Relaxed structures: Si

Films of Si with (001) faces were cut to different thicknesses. Hydrogen caps every broken bond. The in-plane lattice was held at the bulk's, and all atoms relaxed.

Si (C2/m), relaxed in PBEsol (VASP):
{"group": "C2/m", "cell": {"a": 13.805, "b": 3.843, "c": 6.327, "beta": 96.75}, "sites": [["Si", "4i", 0.0553, 0, 0.8733], ["Si", "4i", 0.0591, 0.5, 0.6533], ["Si", "4i", 0.2125, 0, 0.0569], ["Si", "4i", 0.2271, 0.5, 0.5857]]}

The (001) surface of Si (C2/m), 7.9 Å film, hydrogen-capped, relaxed in PBEsol (VASP):
16
Lattice="7.1652 -0.0001 0 -1.0307 3.7025 0 0 0 23.2103" pbc="T T F"
H 4.065 3.126 6.503
H 1.825 2.503 7.188
Si 3.186 2.882 7.699
H 0.072 2.015 8.363
Si 4.128 1.149 8.946
Si 6.329 1.762 9.537
Si 6.004 3.666 10.866
Si 3.519 0.98 11.198
Si 4.049 3.122 12.012
Si 1.564 0.435 12.344
Si 1.239 2.34 13.674
Si 3.44 2.952 14.265
H 0.33 2.087 14.847
Si 4.382 1.22 15.511
H 5.743 1.599 16.022
H 3.503 0.975 16.708

The (001) surface of Si (C2/m), 14.1 Å film, hydrogen-capped, relaxed in PBEsol (VASP):
24
Lattice="7.1652 -0.0001 0 -1.0307 3.7025 0 0 0 29.4932" pbc="T T F"
H 4.101 3.136 6.491
H 1.858 2.512 7.168
Si 3.218 2.89 7.684
H 0.09 2.02 8.409
Si 4.14 1.152 8.94
Si 6.341 1.765 9.579
Si 6.009 3.667 10.915
Si 3.471 0.966 11.178
Si 4.01 3.111 11.956
Si 1.558 0.434 12.432
Si 1.245 2.341 13.801
Si 3.506 2.971 14.217
Si 4.778 1.33 15.277
Si -0.126 1.96 15.692
Si 0.592 0.165 17.061
Si 4.275 1.19 17.537
Si 4.813 3.335 18.315
Si 2.276 0.634 18.578
Si 1.944 2.536 19.915
Si 4.145 3.149 20.553
H 1.029 2.281 21.085
Si 5.067 1.411 21.81
H 6.427 1.789 22.325
H 4.183 1.165 23.002

The (001) surface of Si (C2/m), 20.4 Å film, hydrogen-capped, relaxed in PBEsol (VASP):
32
Lattice="7.1652 -0.0001 0 -1.0307 3.7025 0 0 0 35.7762" pbc="T T F"
H 4.097 3.135 6.492
H 1.854 2.511 7.171
Si 3.215 2.89 7.685
H 0.085 2.018 8.411
Si 4.135 1.151 8.942
Si 6.337 1.764 9.582
Si 6.006 3.667 10.919
Si 3.461 0.964 11.178
Si 4.003 3.109 11.95
Si 1.552 0.432 12.444
Si 1.244 2.341 13.815
Si 3.512 2.972 14.209
Si 4.775 1.329 15.275
Si -0.116 1.962 15.723
Si 0.602 0.168 17.1
Si 4.223 1.176 17.523
Si 4.778 3.325 18.253
Si 2.264 0.63 18.676
Si 1.953 2.538 20.053
Si 4.226 3.171 20.501
Si 5.489 1.528 21.567
Si 0.592 2.159 21.961
Si 1.315 0.366 23.332
Si 4.998 1.391 23.827
Si 5.54 3.537 24.598
Si 2.995 0.834 24.857
Si 2.664 2.736 26.194
Si 4.867 3.349 26.834
H 1.751 2.482 27.365
Si 5.787 1.611 28.091
H -0.018 1.99 28.606
H 4.904 1.365 29.284
